Relaxed structures: Y2PdPb

Superlattices of Y2PdPb and Y2AuPb were built with (010) interfaces. Each has n planes of Pd and then n of Au, and n was varied. Indices refer to the conventional cell of the ordered crystal (P21/m). Each stands free: its atoms and lattice relaxed, so the two kinds of layer share one in-plane lattice. The two pure crystals are given unstrained, in the same structure.

Y4PdAuPb2 (Pm), 1 + 1 superlattice, relaxed in PBEsol (VASP):
{"group": "Pm", "cell": {"a": 6.072, "b": 4.455, "c": 8.011, "beta": 110.87}, "sites": [["Au", "1b", 0.3274, 0.5, 0.7029], ["Pb", "1a", 0.6857, 0, 0.7927], ["Pb", "1b", 0.3208, 0.5, 0.2078], ["Pd", "1a", 0.6673, 0, 0.2967], ["Y", "1a", 0.1989, 0, 0.4366], ["Y", "1a", 0.2347, 0, 0.9173], ["Y", "1b", 0.7715, 0.5, 0.0944], ["Y", "1b", 0.7937, 0.5, 0.5516]]}

Y4PdAuPb2 (P-1), 2 + 2 superlattice, relaxed in PBEsol (VASP):
{"group": "P-1", "cell": {"a": 6.074, "b": 7.88, "c": 8.99, "alpha": 90.03, "beta": 90.1, "gamma": 110.45}, "sites": [["Au", "2i", 0.3256, 0.7155, 0.3768], ["Pb", "2i", 0.3144, 0.1934, 0.3721], ["Pb", "2i", 0.3219, 0.2242, 0.8778], ["Pd", "2i", 0.3339, 0.6891, 0.8736], ["Y", "2i", 0.1935, 0.4425, 0.1315], ["Y", "2i", 0.2074, 0.441, 0.619], ["Y", "2i", 0.2296, 0.9104, 0.1075], ["Y", "2i", 0.2308, 0.9129, 0.6422]]}

Y2AuPb (P21/m), relaxed in PBEsol (VASP):
{"group": "P2_1/m", "cell": {"a": 6.076, "b": 4.473, "c": 8.101, "beta": 110.9}, "sites": [["Au", "2e", 0.322, 0.25, 0.7017], ["Pb", "2e", 0.3195, 0.25, 0.2074], ["Y", "2e", 0.2047, 0.75, 0.4396], ["Y", "2e", 0.2292, 0.75, 0.9157]]}
